Relaxed structures: RbNaTeBr6

One point defect at a time was put into RbNaTeBr6: Rb interstitial; O interstitial. The perfect cell has 27 atoms. Its lattice was held, and the atoms relaxed.

A neutral Rb interstitial in RbNaTeBr6 (P312), 27-atom cell, spin-polarized, relaxed in r2SCAN (VASP):
{"group": "R32", "cell": {"a": 12.793, "c": 22.245}, "sites": [["Br", "18f", 0.0676, 0.2073, 0.9235], ["Br", "18f", 0.0846, 0.2345, 0.255], ["Br", "18f", 0.1023, 0.8814, 0.606], ["Na", "3a", 0, 0, 0], ["Na", "6c", 0, 0, 0.3171], ["Rb", "3b", 0, 0, 0.5], ["Rb", "9e", 0, 0.648, 0.5], ["Te", "9d", 0, 0.3267, 0]]}

A neutral Rb interstitial in RbNaTeBr6 (P312), 27-atom cell, spin-polarized, relaxed in PBEsol (VASP):
{"group": "R32", "cell": {"a": 12.754, "c": 22.07}, "sites": [["Br", "18f", 0.0666, 0.2075, 0.9226], ["Br", "18f", 0.0854, 0.2351, 0.2551], ["Br", "18f", 0.1047, 0.8836, 0.6053], ["Na", "3a", 0, 0, 0], ["Na", "6c", 0, 0, 0.3177], ["Rb", "3b", 0, 0, 0.5], ["Rb", "9e", 0, 0.6483, 0.5], ["Te", "9d", 0, 0.3271, 0]]}

A neutral O interstitial in RbNaTeBr6 (P312), 27-atom cell, relaxed in r2SCAN (VASP):
28
Lattice="7.3859 0 7.4148 -3.6929 6.3964 7.4148 -3.6929 -6.3964 7.4148" pbc="T T T"
Br -1.329 2.305 5.028
Br -1.36 -2.482 5.309
Br 2.934 0.184 5.321
Rb 0.118 0.082 7.209
Br -2.696 0.19 9.317
Br -2.084 -4.356 9.376
Br 1.213 -2.373 9.418
Br 4.655 0.175 9.372
Br -2.616 4.209 9.626
Br 1.225 1.771 9.951
Na -3.814 -2.174 10.663
Te 0.057 -4.212 11.048
Na 3.553 -1.819 11.124
Te -3.818 2.251 11.098
Na 0.036 4.234 11.083
Te 3.684 1.97 11.165
O 3.263 0.332 12.261
Br -1.407 -2.346 12.425
Br -4.687 0.117 12.527
Br -1.642 2.409 12.749
Br 2.106 -3.685 12.809
Br 2.341 3.532 12.984
Br 3.767 0.272 14.139
Rb 0.256 0.002 14.437
Br 0.985 -2.272 16.827
Br 1.367 2.355 16.972
Br -2.318 0.201 17.151
Rb -0.155 0.01 21.898

A neutral O interstitial in RbNaTeBr6 (P312), 27-atom cell, relaxed in PBEsol (VASP):
28
Lattice="7.3637 0 7.3567 -3.6818 6.3771 7.3567 -3.6818 -6.3771 7.3567" pbc="T T T"
Br -1.378 2.384 5.036
Br -1.368 -2.53 5.321
Br 2.996 0.174 5.322
Rb 0.137 0.098 7.074
Br -2.652 0.214 9.234
Br -2.073 -4.439 9.327
Br 4.703 0.217 9.312
Br 1.155 -2.323 9.375
Br -2.653 4.237 9.576
Br 1.215 1.718 9.865
Na -3.846 -2.205 10.489
Te 0.055 -4.192 10.984
Na 3.568 -1.8 11.033
Te -3.797 2.24 11.008
Na 0.071 4.25 10.956
Te 3.647 1.969 11.088
O 3.239 0.317 12.193
Br -1.477 -2.376 12.332
Br -4.615 0.082 12.414
Br -1.605 2.391 12.612
Br 2.061 -3.605 12.759
Br 2.275 3.485 12.906
Br 3.797 0.286 14.07
Rb 0.332 -0.061 14.189
Br 0.85 -2.218 16.747
Br 1.369 2.313 16.838
Br -2.224 0.259 17.072
Rb -0.162 -0.005 21.617
